Y6Cu6In2Ge (C2/m)

Y6Cu6In2Ge was built from Y2Cu2Ga (Cmmm) by replacing Ga by Ge, then replacing 66.7% of the Ge by In in an ordered pattern.

The geometry is from r2SCAN (VASP, 500 eV cutoff) under symmetry constraints. Values from PBEsol (Quantum ESPRESSO) and the machine-learned potential PET-OMAD-S follow a separate relaxation.

Computing times, on virtual CPUs of a shared Intel Xeon server
Method | k-points | One run
r2SCAN (VASP) | 7×5×5 | not given
r2SCAN (GPAW) | 7×5×5 | 13 min on 8 CPUs
PBEsol (Quantum ESPRESSO) | 7×5×5 | not given
PET-OMAD-S | n/a | under 1 s on 1 CPU
One run is the wall time to compute the 15-atom cell from scratch, at fixed geometry with those k-points, plus any analysis of its bands, orbitals and charges, which differs between methods.

The density of states is a broadened average over interpolated bands, and can be 20% or more from the value at the Fermi level itself.

Monoclinic, C2/m (No. 12), with a = 8.389 Å, b = 13.678 Å, c = 5.529 Å, β = 100.7°
Cu 8j (0.339, 0.2017, 0.158), 4h (0, 0.2016, 1/2)
In 4i (0.352, 0, 0.150)
Ge 2c (0, 0, 1/2)
Y 8j (0.177, 0.3701, 0.351), 4g (0, 0.1256, 0)

Property | r2SCAN | PBEsol | PET-OMAD-S
Formation energy (eV/atom) | −0.457 | −0.429 | −0.428
Volume per atom (Å³) | 20.78 | 20.02 | 20.00
Bulk modulus (GPa) | n/a | n/a | 74
Density of states within 0.4 eV of E_F (states/eV per atom) | 0.63 | 0.70 | n/a

It has no band gap in r2SCAN.

At 0 K, PET-OMAD-S finds no imaginary vibration in a supercell of 30 atoms. Its r2SCAN energy of mixing from Y2Cu2Ge and Y2Cu2In in the Cmmm structure is +7 meV/atom.